Relaxed structures: Cd4SeTe3

The amount of Ga in Cd4SeTe3 was varied, by putting it in place of one Cd atom (next to 4 Te) in cells of 32, 16 and 8 atoms. In each cell the atoms and the lattice relaxed.

Cd4SeTe3 (Amm2), relaxed in r2SCAN+D4 (VASP):
{"group": "Amm2", "cell": {"a": 4.554, "b": 9.105, "c": 12.837}, "sites": [["Cd", "2a", 0, 0, 0.5091], ["Cd", "2a", 0, 0, 0.9995], ["Cd", "4e", 0.5, 0.2393, 0.7456], ["Se", "2b", 0.5, 0, 0.6239], ["Te", "2b", 0.5, 0, 0.1264], ["Te", "4d", 0, 0.2481, 0.3749]]}

Ga substituting for Cd (next to 4 Te) in Cd4SeTe3 (Amm2), 6.25% Ga, relaxed in r2SCAN (VASP):
{"group": "Cmm2", "cell": {"a": 9.211, "b": 18.197, "c": 12.804}, "sites": [["Cd", "2a", 0, 0, 0.5095], ["Cd", "2b", 0, 0.5, 0.51], ["Cd", "2b", 0, 0.5, 0.9961], ["Cd", "4e", 0, 0.2484, 0.0106], ["Cd", "4e", 0, 0.251, 0.5001], ["Cd", "8f", 0.2492, 0.1188, 0.7468], ["Cd", "8f", 0.2493, 0.1304, 0.2452], ["Ga", "2a", 0, 0, 0.0063], ["Se", "4c", 0.25, 0.25, 0.1228], ["Se", "4d", 0.2496, 0, 0.6233], ["Te", "4c", 0.25, 0.25, 0.6275], ["Te", "4d", 0.2486, 0, 0.1206], ["Te", "4e", 0, 0.12, 0.8796], ["Te", "4e", 0, 0.1242, 0.374], ["Te", "4e", 0, 0.3722, 0.874], ["Te", "4e", 0, 0.3766, 0.3726]]}

Ga substituting for Cd (next to 4 Te) in Cd4SeTe3 (Amm2), 6.25% Ga, relaxed in PBEsol (VASP):
{"group": "Cmm2", "cell": {"a": 9.127, "b": 18.033, "c": 12.681}, "sites": [["Cd", "2a", 0, 0, 0.5094], ["Cd", "2b", 0, 0.5, 0.5098], ["Cd", "2b", 0, 0.5, 0.9961], ["Cd", "4e", 0, 0.2485, 0.0105], ["Cd", "4e", 0, 0.2513, 0.5002], ["Cd", "8f", 0.2489, 0.1304, 0.2454], ["Cd", "8f", 0.2493, 0.1188, 0.7468], ["Ga", "2a", 0, 0, 0.0054], ["Se", "4c", 0.25, 0.25, 0.1227], ["Se", "4d", 0.2496, 0, 0.6232], ["Te", "4c", 0.25, 0.25, 0.6276], ["Te", "4d", 0.2484, 0, 0.1212], ["Te", "4e", 0, 0.1207, 0.8791], ["Te", "4e", 0, 0.1243, 0.3744], ["Te", "4e", 0, 0.3722, 0.8739], ["Te", "4e", 0, 0.3768, 0.3724]]}

Ga substituting for Cd (next to 4 Te) in Cd4SeTe3 (Amm2), 12.5% Ga, relaxed in r2SCAN (VASP):
16
Lattice="4.5645 -4.5553 6.4432 -4.5645 4.5553 6.4432 -4.5645 -4.5553 6.4432" pbc="T T T"
Te 0 -2.248 4.831
Cd -4.564 0 6.592
Cd 0 0 6.585
Te -2.331 -4.555 8.03
Te 2.331 -4.555 8.03
Se -2.28 0 8.039
Cd -2.289 -2.167 9.606
Cd -2.289 2.167 9.606
Te 0 -6.861 11.306
Te -4.564 -2.307 11.274
Te 0 -2.249 11.306
Cd -4.564 0 12.862
Ga 0 0 12.874
Se -2.284 -4.555 14.482
Cd -2.275 -6.723 16.05
Cd -2.275 -2.388 16.05

Ga substituting for Cd (next to 4 Te) in Cd4SeTe3 (Amm2), 12.5% Ga, relaxed in PBEsol (VASP):
16
Lattice="4.5179 -4.5173 6.3842 -4.5179 4.5173 6.3842 -4.5179 -4.5173 6.3842" pbc="T T T"
Te 0 -2.228 4.788
Cd -4.518 0 6.53
Cd 0 0 6.52
Te -2.304 -4.517 7.962
Te 2.304 -4.517 7.962
Se -2.256 0 7.965
Cd -2.267 -2.149 9.518
Cd -2.267 2.149 9.518
Te 0 -6.799 11.203
Te -4.518 -2.29 11.172
Te 0 -2.236 11.203
Cd -4.518 0 12.739
Ga 0 0 12.755
Se -2.262 -4.517 14.349
Cd -2.251 -6.667 15.902
Cd -2.251 -2.368 15.902

Ga substituting for Cd (next to 4 Te) in Cd4SeTe3 (Amm2), 25% Ga, relaxed in r2SCAN (VASP):
8
Lattice="4.6714 0 0 0 4.5427 6.2648 0 -4.5427 6.2648" pbc="T T T"
Ga 0 0 0.021
Te 2.336 0 1.454
Te 0 -2.295 4.723
Te 0 2.295 4.723
Cd 0 0 6.436
Se 2.336 0 7.799
Cd 2.336 -2.17 9.349
Cd 2.336 2.17 9.349

Ga substituting for Cd (next to 4 Te) in Cd4SeTe3 (Amm2), 25% Ga, relaxed in PBEsol (VASP):
8
Lattice="4.6176 0 0 0 4.5017 6.2277 0 -4.5017 6.2277" pbc="T T T"
Ga 0 0 0.018
Te 2.309 0 1.458
Te 0 -2.271 4.694
Te 0 2.271 4.694
Cd 0 0 6.395
Se 2.309 0 7.747
Cd 2.309 -2.141 9.294
Cd 2.309 2.141 9.294

Ga substituting for Cd (next to 4 Te) in Cd4SeTe3 (Amm2), 25% Ga, relaxed in r2SCAN+D4 (VASP):
8
Lattice="4.6659 0 0 0 4.5261 6.22 0 -4.5261 6.22" pbc="T T T"
Ga 0 0 0.034
Te 2.333 0 1.447
Te 0 -2.291 4.687
Te 0 2.291 4.687
Cd 0 0 6.386
Se 2.333 0 7.734
Cd 2.333 -2.159 9.283
Cd 2.333 2.159 9.283
